Sr2Ag2SeTeF2 (P4mm)

The starting structure is a calculated one from the Open Quantum Materials Database.

The geometry is from HSE06 (our DFT code, 420 eV cutoff) under symmetry constraints. Single-point runs followed with rSCAN (GPAW). Values from r2SCAN (our DFT code) and the machine-learned potential PET-MAD-S 1.6 follow a separate relaxation.

Computing times, on virtual CPUs of a shared AMD EPYC server
Method | k-points | One run
HSE06 (our DFT code) | 6×6×3 | 85 s on 2 CPUs
r2SCAN (our DFT code) | 6×6×3 | 61 s on 1 CPU
rSCAN (GPAW) | 6×6×3 | not given
TASK (VASP) | 6×6×3 | not given
PBE0 (our DFT code) | 4×4×2 | 80 s on 1 CPU
PET-MAD-S 1.6 | n/a | under 1 s on 1 CPU
One run is the wall time to compute the 8-atom cell from scratch, at fixed geometry with those k-points, plus any analysis of its bands, orbitals and charges, which differs between methods. Semilocal runs correct the energies, forces and stresses of PBE0 (our DFT code) for a coarse k-mesh, and a single run's time leaves them out.

Spin-orbit coupling is left out of the properties listed below, though the crystal holds Te.

Property | Method and value
Band gap (eV) | HSE06 gives 1.91, r2SCAN gives 1.52, rSCAN gives 1.44
Formation energy (eV/atom) | HSE06 gives −2.137, r2SCAN gives −2.207, PET-MAD-S 1.6 gives −2.229
Volume per atom (Å³) | HSE06 gives 21.63, r2SCAN gives 21.45, PET-MAD-S 1.6 gives 21.56
Bulk modulus (GPa) | PET-MAD-S 1.6 gives 55
Harmonic-mean electron mass (m_e) | r2SCAN gives 0.283
Harmonic-mean hole mass (m_e) | r2SCAN gives 0.55

In HSE06 the gap is direct. PBE0 typically makes a semiconductor's gap 0.5 eV too wide. The hybrid PBE0 in our DFT code disagrees on the band gap, giving 2.59 eV. All-electron LDA in the program FLEUR disagrees on the band gap, giving 0.80 eV.

At 0 K, HSE06 finds no imaginary vibration at the zone centre.

The crystal is tetragonal, P4mm (No. 99), with a = 4.263 Å, c = 9.521 Å. Its sites are F 2c (0, 1/2, 0.480); Se 1b (1/2, 1/2, 0.188); Sr 1a (0, 0, 0.337), 1b (1/2, 1/2, 0.618); Ag 2c (0, 1/2, 0.000); Te 1a (0, 0, 0.795). Sr has 4 F at 2.51 to 2.53 Å.